Relaxed structures: Sr2Ti2Bi2OF2

In Sr2Ti2Bi2OF2, one Bi atom in 8 was replaced by Se or Sb. All runs used one cell of 36 atoms, in which the atoms and the lattice relaxed.

Sr2Ti2Bi2OF2 (Fmmm), relaxed in r2SCAN:
{"group": "Fmmm", "cell": {"a": 5.806, "b": 5.807, "c": 21.68}, "sites": [["Bi", "8i", 0, 0, 0.4025], ["F", "8f", 0.25, 0.25, 0.25], ["O", "4a", 0, 0, 0], ["Sr", "8i", 0, 0, 0.1856], ["Ti", "8e", 0.25, 0.25, 0]]}

Sr2Ti2Bi2OF2 (started in Fmmm), relaxed in PBEsol (doubtful: it relaxed to a cell whose proportions differ from the given one's by over 8%):
{"group": "I4/mmm", "cell": {"a": 4.061, "c": 21.619}, "sites": [["Bi", "4e", 0, 0, 0.4023], ["F", "4d", 0, 0.5, 0.25], ["O", "2a", 0, 0, 0], ["Sr", "4e", 0, 0, 0.1856], ["Ti", "4c", 0, 0.5, 0]]}

Sr2Ti2Bi2OF2 (started in Fmmm), relaxed in r2SCAN+D3(BJ)+SOC:
{"group": "I4/mmm", "cell": {"a": 4.088, "c": 21.401}, "sites": [["Bi", "4e", 0, 0, 0.4016], ["F", "4d", 0, 0.5, 0.25], ["O", "2a", 0, 0, 0], ["Sr", "4e", 0, 0, 0.1851], ["Ti", "4c", 0, 0.5, 0]]}

Sr2Ti2Bi2OF2 (Fmmm), relaxed in HSE12:
{"group": "Fmmm", "cell": {"a": 5.777, "b": 5.778, "c": 21.65}, "sites": [["Bi", "8i", 0, 0, 0.4033], ["F", "8f", 0.25, 0.25, 0.25], ["O", "4a", 0, 0, 0], ["Sr", "8i", 0, 0, 0.1852], ["Ti", "8e", 0.25, 0.25, 0]]}

Sr2Ti2Bi2OF2 (Fmmm), relaxed in HSE06:
{"group": "Fmmm", "cell": {"a": 5.783, "b": 5.785, "c": 21.727}, "sites": [["Bi", "8i", 0, 0, 0.4033], ["F", "8f", 0.25, 0.25, 0.25], ["O", "4a", 0, 0, 0], ["Sr", "8i", 0, 0, 0.1852], ["Ti", "8e", 0.25, 0.25, 0]]}

Se substituting for Bi in Sr2Ti2Bi2OF2 (Fmmm), 1 in 8, relaxed in r2SCAN:
36
Lattice="-8.2217 -0.0003 -0.0002 0.0003 8.2217 0.0002 2.0552 2.0552 -10.6366" pbc="T T T"
Bi -4.118 4.103 -8.565
Bi 0.005 4.105 -8.574
Bi -4.116 8.227 -8.574
Bi 0.007 8.228 -8.574
Sr -6.17 2.052 -6.652
Sr -2.052 2.052 -6.66
Sr -6.169 6.169 -6.66
Sr -2.052 6.169 -6.729
F -4.103 2.053 -5.284
F -0.008 2.054 -5.279
F -6.169 4.118 -5.284
F -2.054 4.145 -5.283
F -4.076 6.168 -5.283
F -0.035 6.168 -5.278
F -6.168 8.213 -5.279
F -2.054 8.187 -5.278
Sr -4.092 4.129 -3.892
Sr -0.019 4.13 -3.884
Sr -4.092 8.202 -3.884
Sr -0.019 8.202 -3.878
Bi -6.164 2.057 -2.12
Bi -2.059 2.059 -2.128
Bi -6.162 6.162 -2.128
Se -2.056 6.165 -1.894
O -4.1 4.122 -0.076
O -0.011 4.122 -0.083
O -4.099 8.21 -0.083
O -0.01 8.211 -0.089
Ti -4.117 2.055 -0.025
Ti -0.001 2.056 -0.032
Ti -6.166 4.105 -0.025
Ti -2.056 4.117 -0.035
Ti -4.105 6.166 -0.035
Ti 0.002 6.167 -0.04
Ti -6.165 8.221 -0.032
Ti -2.055 8.223 -0.04

Se substituting for Bi in Sr2Ti2Bi2OF2 (Fmmm), 1 in 8, relaxed in PBEsol (doubtful: it relaxed to a cell whose proportions differ from the given one's by over 8%):
36
Lattice="-8.1447 0.0002 0 -0.0002 8.1447 0 2.0361 2.0361 -10.5684" pbc="T T T"
Bi -4.08 4.065 -8.501
Bi 0.007 4.065 -8.515
Bi -4.08 8.152 -8.515
Bi 0.007 8.152 -8.519
Sr -2.034 6.111 -6.689
Sr -6.111 2.034 -6.606
Sr -2.034 2.034 -6.617
Sr -6.111 6.111 -6.617
F -4.065 2.034 -5.246
F -0.008 2.034 -5.242
F -6.111 4.08 -5.246
F -2.034 4.107 -5.248
F -4.038 6.111 -5.248
F -0.035 6.11 -5.244
F -6.111 8.137 -5.242
F -2.035 8.11 -5.244
Sr -4.053 4.092 -3.863
Sr -0.02 4.092 -3.856
Sr -4.053 8.125 -3.856
Sr -0.02 8.125 -3.85
Bi -6.105 2.04 -2.113
Bi -2.04 2.039 -2.12
Bi -6.105 6.105 -2.12
Se -2.039 6.106 -1.871
O -4.065 4.08 -0.077
O -0.008 4.08 -0.084
Ti -0.005 6.109 -0.052
O -4.065 8.137 -0.084
Ti -2.036 8.14 -0.052
O -0.008 8.137 -0.092
Ti -4.076 2.036 -0.022
Ti 0.004 2.036 -0.03
Ti -6.109 4.069 -0.022
Ti -2.036 4.078 -0.044
Ti -4.067 6.109 -0.044
Ti -6.109 8.148 -0.03

Se substituting for Bi in Sr2Ti2Bi2OF2 (Fmmm), 1 in 8, relaxed in r2SCAN+D3(BJ)+SOC:
36
Lattice="-8.1885 0.0032 -0.0024 -0.0032 8.1885 0.0024 2.0433 2.0433 -10.5123" pbc="T T T"
Bi -0.015 4.104 -8.454
Bi -4.087 8.177 -8.454
Bi 0.016 8.208 -8.452
Bi -4.121 4.071 -8.447
Sr -2.049 6.143 -6.658
Sr -6.15 2.041 -6.58
Sr -2.049 2.043 -6.593
Sr -6.148 6.142 -6.593
F -4.093 2.039 -5.222
F -0.015 2.043 -5.212
F -6.152 4.099 -5.222
F -2.051 4.128 -5.224
F -4.064 6.141 -5.224
F -0.038 6.142 -5.215
F -6.148 8.176 -5.212
F -2.05 8.154 -5.215
Sr -4.082 4.11 -3.845
Sr -0.027 4.114 -3.826
Sr -4.077 8.165 -3.826
Sr -0.029 8.163 -3.816
Bi -6.157 2.035 -2.11
Bi -2.068 2.069 -2.119
Bi -6.122 6.123 -2.119
Se -2.031 6.161 -1.905
O -4.087 4.105 -0.077
O -0.013 4.107 -0.083
O -4.085 8.179 -0.083
O -0.007 8.185 -0.079
Ti -2.039 0.074 -0.043
Ti -4.168 2.048 -0.024
Ti -0.081 2.05 -0.029
Ti -6.143 4.024 -0.024
Ti -2.054 4.19 -0.044
Ti -4.001 6.138 -0.044
Ti -8.118 6.153 -0.043
Ti -6.141 8.11 -0.029

Se substituting for Bi in Sr2Ti2Bi2OF2 (Fmmm), 1 in 8, relaxed in HSE12 (doubtful: the cells may differ in a second way, such as a distortion that only some of them made, so their differences needn't come from the stated change):
36
Lattice="-8.1914 0.0024 -0.0054 -0.0024 8.1914 0.0054 2.0402 2.0402 -10.6621" pbc="T T T"
Bi -4.13 4.064 -8.602
Bi -0.03 4.123 -8.607
Bi -4.07 8.164 -8.607
Bi 0.027 8.22 -8.591
Sr -6.156 2.038 -6.689
Sr -2.051 2.042 -6.691
Sr -6.152 6.143 -6.691
Sr -2.048 6.146 -6.738
F -4.101 2.035 -5.311
F -0.017 2.044 -5.297
F -6.159 4.093 -5.311
F -2.055 4.124 -5.296
F -4.07 6.139 -5.296
F -0.035 6.143 -5.278
F -6.15 8.176 -5.297
F -2.051 8.159 -5.278
Sr -4.097 4.097 -3.924
Sr -0.02 4.106 -3.892
Sr -4.087 8.174 -3.892
Sr -0.022 8.172 -3.879
Bi -6.172 2.022 -2.109
Bi -2.079 2.09 -2.116
Bi -6.103 6.115 -2.116
Se -2.012 6.182 -1.891
O -4.088 4.106 -0.072
O -0.02 4.11 -0.076
O -4.084 8.174 -0.076
O -0.01 8.184 -0.06
Ti -2.032 0.135 -0.035
Ti -0.145 2.036 -0.025
Ti -4.232 2.053 -0.032
Ti -6.141 3.962 -0.032
Ti -2.076 4.258 -0.033
Ti -3.935 6.118 -0.033
Ti -8.058 6.162 -0.035
Ti -6.158 8.049 -0.025

Se substituting for Bi in Sr2Ti2Bi2OF2 (Fmmm), 1 in 8, relaxed in HSE06 (doubtful: the cells may differ in a second way, such as a distortion that only some of them made, so their differences needn't come from the stated change):
36
Lattice="-8.1957 0.0045 -0.005 -0.0045 8.1957 0.005 2.0413 2.0413 -10.6959" pbc="T T T"
Bi -4.131 4.069 -8.634
Bi -0.029 4.122 -8.636
Bi -4.078 8.171 -8.636
Bi 0.021 8.221 -8.627
Sr -2.051 6.149 -6.762
Sr -6.16 2.041 -6.714
Sr -2.052 2.043 -6.715
Sr -6.157 6.148 -6.715
F -4.103 2.038 -5.329
F -0.017 2.044 -5.315
F -6.162 4.097 -5.329
F -2.056 4.127 -5.312
F -4.073 6.144 -5.312
F -0.037 6.146 -5.296
F -6.156 8.183 -5.315
F -2.054 8.163 -5.296
Sr -4.1 4.101 -3.933
Sr -0.02 4.107 -3.904
Sr -4.093 8.18 -3.904
Sr -0.024 8.176 -3.89
Bi -6.173 2.027 -2.113
Bi -2.079 2.087 -2.122
Bi -6.113 6.121 -2.122
Se -2.017 6.183 -1.879
O -4.09 4.11 -0.072
O -0.018 4.112 -0.075
O -4.088 8.182 -0.075
O -0.009 8.191 -0.06
Ti -2.033 0.124 -0.034
Ti -0.131 2.041 -0.027
Ti -4.222 2.052 -0.031
Ti -6.148 3.978 -0.031
Ti -2.071 4.243 -0.034
Ti -3.957 6.129 -0.034
Ti -8.076 6.167 -0.034
Ti -6.159 8.069 -0.027

Sb substituting for Bi in Sr2Ti2Bi2OF2 (Fmmm), 1 in 8, relaxed in r2SCAN:
36
Lattice="-8.2139 0.0009 0 -0.0009 8.2139 0 2.0533 2.0533 -10.783" pbc="T T T"
Bi -4.113 4.102 -8.685
Bi 0.006 4.104 -8.684
Bi -4.11 8.221 -8.684
Bi 0.001 8.216 -8.683
Sr -6.161 2.054 -6.753
Sr -2.054 2.054 -6.771
Sr -6.16 6.161 -6.771
Sr -2.054 6.161 -6.789
F -4.103 2.055 -5.373
F -0.005 2.054 -5.372
F -6.16 4.112 -5.373
F -2.055 4.112 -5.391
F -4.102 6.16 -5.391
F -0.005 6.16 -5.389
F -6.161 8.21 -5.372
F -2.055 8.209 -5.389
Sr -4.093 4.121 -3.982
Sr -0.014 4.122 -3.981
Sr -4.093 8.2 -3.981
Sr -0.015 8.2 -3.98
Bi -6.157 2.058 -2.111
Bi -2.057 2.055 -2.118
Bi -6.16 6.158 -2.118
Sb -2.055 6.16 -2.059
Ti -4.098 2.054 -0.008
Ti -0.005 2.053 -0.011
Ti -6.161 4.116 -0.008
O -4.107 4.107 -0.011
Ti -2.054 4.118 -0.023
O 0 4.107 -0.015
Ti -4.097 6.161 -0.023
Ti -0.015 6.16 -0.026
Ti -6.162 8.209 -0.011
O -4.108 8.215 -0.015
Ti -2.055 8.2 -0.026
O -0.001 8.213 -0.018

Sb substituting for Bi in Sr2Ti2Bi2OF2 (Fmmm), 1 in 8, relaxed in PBEsol (doubtful: it relaxed to a cell whose proportions differ from the given one's by over 8%):
36
Lattice="-8.119 -0.0003 0 0.0003 8.119 0 2.0298 2.0298 -10.7695" pbc="T T T"
Bi -4.065 4.054 -8.67
Bi 0.005 4.059 -8.672
Bi -4.06 8.124 -8.672
Bi 0.002 8.12 -8.672
Sr -2.028 2.029 -6.76
Sr -6.09 6.091 -6.76
Sr -2.029 6.09 -6.78
Sr -6.091 2.028 -6.74
F -4.054 2.029 -5.368
F -0.005 2.029 -5.365
F -6.09 4.064 -5.368
F -2.029 4.065 -5.387
F -4.054 6.09 -5.387
F -0.006 6.09 -5.383
F -6.09 8.113 -5.365
F -2.029 8.113 -5.383
Sr -4.044 4.075 -3.979
Sr -0.015 4.075 -3.976
Sr -4.043 8.103 -3.976
Sr -0.015 8.103 -3.973
Bi -6.09 2.028 -2.114
Bi -2.028 2.032 -2.118
Bi -6.086 6.091 -2.118
Sb -2.032 6.086 -2.056
Ti -4.055 2.029 -0.006
Ti -0.004 2.03 -0.013
Ti -6.089 4.064 -0.006
O -4.06 4.059 -0.008
Ti -2.03 4.07 -0.024
O 0.001 4.06 -0.012
Ti -4.048 6.089 -0.024
Ti -0.01 6.09 -0.028
Ti -6.089 8.114 -0.013
O -4.059 8.12 -0.012
Ti -2.029 8.108 -0.028
O 0 8.119 -0.016

Sb substituting for Bi in Sr2Ti2Bi2OF2 (Fmmm), 1 in 8, relaxed in HSE06 (doubtful: the cells may differ in a second way, such as a distortion that only some of them made, so their differences needn't come from the stated change):
36
Lattice="-8.208 -0.0033 -0.0009 0.0033 8.208 0.0009 2.0517 2.0517 -10.7869" pbc="T T T"
Bi -4.088 4.117 -8.697
Bi 0.024 4.082 -8.7
Bi -4.122 8.228 -8.7
Bi -0.013 8.192 -8.698
Sr -2.049 2.048 -6.79
Sr -6.153 2.052 -6.76
Sr -6.156 6.156 -6.79
Sr -2.052 6.152 -6.793
F 0 2.048 -5.378
F -4.093 2.053 -5.379
F -6.151 4.111 -5.379
F -2.045 4.102 -5.394
F -4.102 6.159 -5.394
F -0.007 6.151 -5.392
F -6.157 8.205 -5.378
F -2.054 8.198 -5.392
Sr -4.087 4.118 -3.983
Sr -0.011 4.115 -3.969
Sr -4.09 8.194 -3.969
Sr -0.013 8.192 -3.982
Bi -2.031 2.03 -2.104
Bi -6.133 2.072 -2.103
Bi -6.175 6.173 -2.104
Sb -2.075 6.13 -2.044
O -4.105 0 -0.013
Ti -6.169 0.142 -0.009
Ti -8.063 2.036 -0.009
Ti -3.951 2.063 -0.006
Ti -2.059 3.966 -0.019
O -4.103 4.101 -0.009
O 0.003 4.103 -0.012
Ti -6.142 4.253 -0.006
Ti -4.239 6.146 -0.019
Ti -0.156 6.164 -0.024
Ti -2.041 8.049 -0.024
O 0.001 8.206 -0.018
